Crystal record: PbCdSTe (R3m)

The starting structure is that of PbTe (Fm-3m), with 1/2 of the Pb replaced by Cd and 1/2 of the Te replaced by S in one ordered arrangement.

Method
The geometry is from PBE (our DFT code, 420 eV cutoff) under symmetry constraints. Single-point runs followed with the hybrid HSE06 (our DFT code) and SCAN (VASP). Values from the machine-learned potential PET-OMat-S follow a separate relaxation.

Computing times, on virtual CPUs of a shared Intel Xeon (Granite Rapids) server
Method | k-points | One run
PBE (our DFT code) | 10×10×10 | 2 min on 1 CPU
SCAN (VASP) | 10×10×10 | not given
HSE06 (our DFT code) | 6×6×6 | 2.9 min on 2 CPUs
PET-OMat-S | n/a | under 1 s on 1 CPU
One run is the wall time to compute the 4-atom cell from scratch, at fixed geometry with those k-points, plus any analysis of its bands, orbitals and charges, which differs between methods.

Spin-orbit coupling is left out of the properties listed below, though the crystal holds Pb and Te. The formation energy's elemental references include the S8 molecule.

Structure
{"space_group": "R3m (No. 160, hexagonal axes)", "abc_angstrom": [4.27, 4.27, 21.025], "angles": [90, 90, 120], "sites": [["S", "3a", 0, 0, 0.5096], ["Cd", "3a", 0, 0, 0.2397], ["Te", "3a", 0, 0, 0.9935], ["Pb", "3a", 0, 0, 0.7572]]}

Cd has 3 S at 2.80 and 3 Te at 3.07 Å.

Properties
Band gap (eV): PBE gives 0.33, HSE06 gives 0.82, SCAN gives 0.48
Formation energy (eV/atom): PBE gives −0.401, PET-OMat-S gives −0.404
Volume per atom (Å³): PBE gives 27.67, PET-OMat-S gives 27.74
Bulk modulus (GPa): PET-OMat-S gives 47
Harmonic-mean electron mass (m_e): SCAN gives 0.191
Harmonic-mean hole mass (m_e): SCAN gives 0.42
Shear modulus (GPa): PET-OMat-S gives 15
Highest TO phonon at Γ (cm⁻¹): PBE gives 168, PET-OMat-S gives 167

In PBE the gap is indirect; the valence edge is mainly Te p and S p; the conduction edge is mainly Cd s and Pb p.

Stability
At 0 K, PBE finds no imaginary vibration at the zone centre.